Relaxed structures: Y3RuAu2

In Y3RuAu2, every Au atom was replaced by Ni or Zn. Each began in the structure of Y3RuAu2, and the atoms and the lattice relaxed within its symmetry.

Y3RuAu2 (P4/mmm), relaxed in optB88-vdW (VASP):
{"group": "P4/mmm", "cell": {"a": 3.501, "c": 10.721}, "sites": [["Au", "2h", 0.5, 0.5, 0.171], ["Ru", "1d", 0.5, 0.5, 0.5], ["Y", "1a", 0, 0, 0], ["Y", "2g", 0, 0, 0.3465]]}

Y3RuAu2 (P4/mmm), relaxed in vdW-DF3-opt2 (Quantum ESPRESSO):
{"group": "P4/mmm", "cell": {"a": 3.48, "c": 10.663}, "sites": [["Au", "2h", 0.5, 0.5, 0.1714], ["Ru", "1d", 0.5, 0.5, 0.5], ["Y", "1a", 0, 0, 0], ["Y", "2g", 0, 0, 0.3465]]}

Y3RuAu2 (P4/mmm), relaxed in r2SCAN+rVV10 (our DFT code):
{"group": "P4/mmm", "cell": {"a": 3.483, "c": 10.653}, "sites": [["Au", "2h", 0.5, 0.5, 0.1719], ["Ru", "1d", 0.5, 0.5, 0.5], ["Y", "1a", 0, 0, 0], ["Y", "2g", 0, 0, 0.3461]]}

Y3RuAu2 (P4/mmm), relaxed in HSE06 (our DFT code):
{"group": "P4/mmm", "cell": {"a": 3.492, "c": 10.768}, "sites": [["Au", "2h", 0.5, 0.5, 0.1735], ["Ru", "1d", 0.5, 0.5, 0.5], ["Y", "1a", 0, 0, 0], ["Y", "2g", 0, 0, 0.348]]}

Y3RuNi2 (P4/mmm), relaxed in optB88-vdW (VASP):
{"group": "P4/mmm", "cell": {"a": 3.377, "c": 10.156}, "sites": [["Ni", "2h", 0.5, 0.5, 0.1628], ["Ru", "1d", 0.5, 0.5, 0.5], ["Y", "1a", 0, 0, 0], ["Y", "2g", 0, 0, 0.334]]}

Y3RuNi2 (P4/mmm), relaxed in r2SCAN+rVV10 (our DFT code):
{"group": "P4/mmm", "cell": {"a": 3.364, "c": 10.093}, "sites": [["Ni", "2h", 0.5, 0.5, 0.1638], ["Ru", "1d", 0.5, 0.5, 0.5], ["Y", "1a", 0, 0, 0], ["Y", "2g", 0, 0, 0.3339]]}

Y3RuNi2 (P4/mmm), relaxed in HSE06 (our DFT code):
{"group": "P4/mmm", "cell": {"a": 3.402, "c": 9.991}, "sites": [["Ni", "2h", 0.5, 0.5, 0.1618], ["Ru", "1d", 0.5, 0.5, 0.5], ["Y", "1a", 0, 0, 0], ["Y", "2g", 0, 0, 0.3349]]}

Y3RuZn2 (P4/mmm), relaxed in optB88-vdW (VASP):
{"group": "P4/mmm", "cell": {"a": 3.497, "c": 10.587}, "sites": [["Ru", "1d", 0.5, 0.5, 0.5], ["Y", "1a", 0, 0, 0], ["Y", "2g", 0, 0, 0.3465], ["Zn", "2h", 0.5, 0.5, 0.1692]]}

Y3RuZn2 (P4/mmm), relaxed in vdW-DF3-opt2 (Quantum ESPRESSO):
{"group": "P4/mmm", "cell": {"a": 3.475, "c": 10.498}, "sites": [["Ru", "1d", 0.5, 0.5, 0.5], ["Y", "1a", 0, 0, 0], ["Y", "2g", 0, 0, 0.3459], ["Zn", "2h", 0.5, 0.5, 0.1695]]}

Y3RuZn2 (P4/mmm), relaxed in r2SCAN+rVV10 (our DFT code):
{"group": "P4/mmm", "cell": {"a": 3.488, "c": 10.534}, "sites": [["Ru", "1d", 0.5, 0.5, 0.5], ["Y", "1a", 0, 0, 0], ["Y", "2g", 0, 0, 0.3462], ["Zn", "2h", 0.5, 0.5, 0.1707]]}

Y3RuZn2 (P4/mmm), relaxed in HSE06 (our DFT code):
{"group": "P4/mmm", "cell": {"a": 3.495, "c": 10.775}, "sites": [["Ru", "1d", 0.5, 0.5, 0.5], ["Y", "1a", 0, 0, 0], ["Y", "2g", 0, 0, 0.3498], ["Zn", "2h", 0.5, 0.5, 0.1722]]}

Y3RuNi2 (P4/mmm), held on the lattice of Y3RuAu2, relaxed in r2SCAN (our DFT code):
{"group": "P4/mmm", "cell": {"a": 3.499, "c": 10.705}, "sites": [["Ni", "2h", 0.5, 0.5, 0.1607], ["Ru", "1d", 0.5, 0.5, 0.5], ["Y", "1a", 0, 0, 0], ["Y", "2g", 0, 0, 0.3386]]}

Y3RuNi2 (P4/mmm), held on the lattice of Y3RuAu2, relaxed in PBEsol (our DFT code):
{"group": "P4/mmm", "cell": {"a": 3.461, "c": 10.606}, "sites": [["Ni", "2h", 0.5, 0.5, 0.1605], ["Ru", "1d", 0.5, 0.5, 0.5], ["Y", "1a", 0, 0, 0], ["Y", "2g", 0, 0, 0.3383]]}

Y3RuNi2 (P4/mmm), held on the lattice of Y3RuAu2, relaxed in optB88-vdW (VASP):
{"group": "P4/mmm", "cell": {"a": 3.501, "c": 10.721}, "sites": [["Ni", "2h", 0.5, 0.5, 0.1599], ["Ru", "1d", 0.5, 0.5, 0.5], ["Y", "1a", 0, 0, 0], ["Y", "2g", 0, 0, 0.3387]]}

Y3RuNi2 (P4/mmm), held on the lattice of Y3RuAu2, relaxed in r2SCAN+rVV10 (our DFT code):
{"group": "P4/mmm", "cell": {"a": 3.484, "c": 10.652}, "sites": [["Ni", "2h", 0.5, 0.5, 0.1615], ["Ru", "1d", 0.5, 0.5, 0.5], ["Y", "1a", 0, 0, 0], ["Y", "2g", 0, 0, 0.3381]]}

Y3RuNi2 (P4/mmm), held on the lattice of Y3RuAu2, relaxed in HSE06 (our DFT code):
{"group": "P4/mmm", "cell": {"a": 3.492, "c": 10.768}, "sites": [["Ni", "2h", 0.5, 0.5, 0.1566], ["Ru", "1d", 0.5, 0.5, 0.5], ["Y", "1a", 0, 0, 0], ["Y", "2g", 0, 0, 0.3414]]}
